ZrTa5Nb4 (P4/mmm)

The starting structure is a calculated one from the Alexandria database (agm006120678).

The geometry is from r2SCAN (our DFT code, 500 eV cutoff) under symmetry constraints. Single-point runs followed with the hybrid HSE06 (our DFT code). Values from PBEsol (our DFT code) and the machine-learned potential PET-MAD-S 1.6 follow a separate relaxation.

Computing times, on virtual CPUs of a shared Intel Xeon server
Method | k-points | One run
r2SCAN (our DFT code) | 9×9×2 | 3.2 min on 1 CPU
r2SCAN (VASP) | 9×9×2 | not given
PBEsol (our DFT code) | 9×9×2 | 89 s on 1 CPU
r2SCAN+SOC (our DFT code) | 9×9×2 | 3 min on 2 CPUs
HSE06 (our DFT code) | 9×9×2 | 1.7 min on 6 CPUs
PET-MAD-S 1.6 | n/a | under 1 s on 1 CPU
One run is the wall time to compute the 10-atom cell from scratch, at fixed geometry with those k-points, plus any analysis of its bands, orbitals and charges, which differs between methods.

HSE06 tends to make a metal's bands too wide and its moments too large, so a GGA is often nearer to measurement. The density of states is a broadened average over interpolated bands, and can be 20% or more from the value at the Fermi level itself.

The crystal is tetragonal (P4/mmm). Its primitive cell in POSCAR format:
ZrTa5Nb4
1.0
3.3279 0 0
0 3.3279 0
0 0 16.7522
Zr Nb Ta
1 4 5
Direct
0 0 0
0 0 0.2057
0 0 0.7943
0 0 0.4032
0 0 0.5968
0.5 0.5 0.5
0.5 0.5 0.115
0.5 0.5 0.885
0.5 0.5 0.3039
0.5 0.5 0.6961

At 0 K, PBEsol finds no imaginary vibration at the zone centre. In r2SCAN it is unstable against its elements.

Property | r2SCAN | HSE06 | PBEsol | PET-MAD-S 1.6
Formation energy (eV/atom) | 0.042 | n/a | 0.034 | 0.022
Volume per atom (Å³) | 18.55 | n/a | 18.05 | 18.67
Bulk modulus (GPa) | n/a | n/a | 180 | 117
Density of states at E_F (states/eV per atom) | 1.35 | 1.12 | 1.42 | n/a
Highest phonon at Γ (cm⁻¹) | n/a | n/a | 199 | 169

It has no band gap in r2SCAN, and the states at the Fermi level are mainly Ta d and Nb d. It has none in HSE06 either.